Relaxed structures: EuC2

In EuC2, every C atom was replaced by B, Si or Ge. Each began in the structure of EuC2, and the atoms and the lattice relaxed within its symmetry.

EuC2 (I4/mmm), spin-polarized, relaxed in HSE12s:
{"group": "I4/mmm", "cell": {"a": 4.078, "c": 6.745}, "sites": [["C", "4e", 0, 0, 0.4076], ["Eu", "2a", 0, 0, 0]]}

EuB2 (I4/mmm), spin-polarized, not the ground state, unstable to distortion according to a learned potential, relaxed in r2SCAN:
{"group": "I4/mmm", "cell": {"a": 3.895, "c": 6.773}, "sites": [["B", "4e", 0, 0, 0.3863], ["Eu", "2a", 0, 0, 0]]}

EuB2 (I4/mmm), spin-polarized, not the ground state, unstable to distortion according to a learned potential, relaxed in HSE06:
{"group": "I4/mmm", "cell": {"a": 3.914, "c": 6.721}, "sites": [["B", "4e", 0, 0, 0.3866], ["Eu", "2a", 0, 0, 0]]}

EuB2 (I4/mmm), spin-polarized, not the ground state, unstable to distortion according to a learned potential, relaxed in HSE12s:
{"group": "I4/mmm", "cell": {"a": 3.889, "c": 6.777}, "sites": [["B", "4e", 0, 0, 0.3878], ["Eu", "2a", 0, 0, 0]]}

EuSi2 (I4/mmm), spin-polarized, unstable to distortion according to a learned potential, relaxed in PBEsol:
{"group": "I4/mmm", "cell": {"a": 4.108, "c": 7.954}, "sites": [["Eu", "2a", 0, 0, 0], ["Si", "4e", 0, 0, 0.3589]]}

EuSi2 (I4/mmm), spin-polarized, unstable to distortion according to a learned potential, relaxed in r2SCAN:
{"group": "I4/mmm", "cell": {"a": 4.281, "c": 8.091}, "sites": [["Eu", "2a", 0, 0, 0], ["Si", "4e", 0, 0, 0.364]]}

EuSi2 (I4/mmm), spin-polarized, unstable to distortion according to a learned potential, relaxed in HSE06:
{"group": "I4/mmm", "cell": {"a": 4.359, "c": 8.215}, "sites": [["Eu", "2a", 0, 0, 0], ["Si", "4e", 0, 0, 0.367]]}

EuSi2 (I4/mmm), spin-polarized, unstable to distortion according to a learned potential, relaxed in HSE12s:
{"group": "I4/mmm", "cell": {"a": 4.433, "c": 8.303}, "sites": [["Eu", "2a", 0, 0, 0], ["Si", "4e", 0, 0, 0.3693]]}

EuGe2 (I4/mmm), spin-polarized, unstable to distortion according to a learned potential, relaxed in PBEsol:
{"group": "I4/mmm", "cell": {"a": 4.202, "c": 8.144}, "sites": [["Eu", "2a", 0, 0, 0], ["Ge", "4e", 0, 0, 0.3537]]}

EuGe2 (I4/mmm), spin-polarized, unstable to distortion according to a learned potential, relaxed in r2SCAN:
{"group": "I4/mmm", "cell": {"a": 4.362, "c": 8.233}, "sites": [["Eu", "2a", 0, 0, 0], ["Ge", "4e", 0, 0, 0.3589]]}

EuGe2 (I4/mmm), spin-polarized, unstable to distortion according to a learned potential, relaxed in HSE06:
{"group": "I4/mmm", "cell": {"a": 4.451, "c": 8.356}, "sites": [["Eu", "2a", 0, 0, 0], ["Ge", "4e", 0, 0, 0.361]]}

EuGe2 (I4/mmm), spin-polarized, unstable to distortion according to a learned potential, relaxed in HSE12s:
{"group": "I4/mmm", "cell": {"a": 4.51, "c": 8.423}, "sites": [["Eu", "2a", 0, 0, 0], ["Ge", "4e", 0, 0, 0.363]]}

EuB2 (I4/mmm), held on the lattice of EuC2, spin-polarized, relaxed in PBEsol:
{"group": "I4/mmm", "cell": {"a": 3.809, "c": 6.412}, "sites": [["B", "4e", 0, 0, 0.3791], ["Eu", "2a", 0, 0, 0]]}

EuB2 (I4/mmm), held on the lattice of EuC2, spin-polarized, relaxed in r2SCAN:
{"group": "I4/mmm", "cell": {"a": 3.917, "c": 6.532}, "sites": [["B", "4e", 0, 0, 0.3828], ["Eu", "2a", 0, 0, 0]]}

EuB2 (I4/mmm), held on the lattice of EuC2, spin-polarized, relaxed in HSE06:
{"group": "I4/mmm", "cell": {"a": 4.048, "c": 6.707}, "sites": [["B", "4e", 0, 0, 0.3866], ["Eu", "2a", 0, 0, 0]]}

EuB2 (I4/mmm), held on the lattice of EuC2, spin-polarized, relaxed in HSE12s:
{"group": "I4/mmm", "cell": {"a": 4.077, "c": 6.747}, "sites": [["B", "4e", 0, 0, 0.3874], ["Eu", "2a", 0, 0, 0]]}
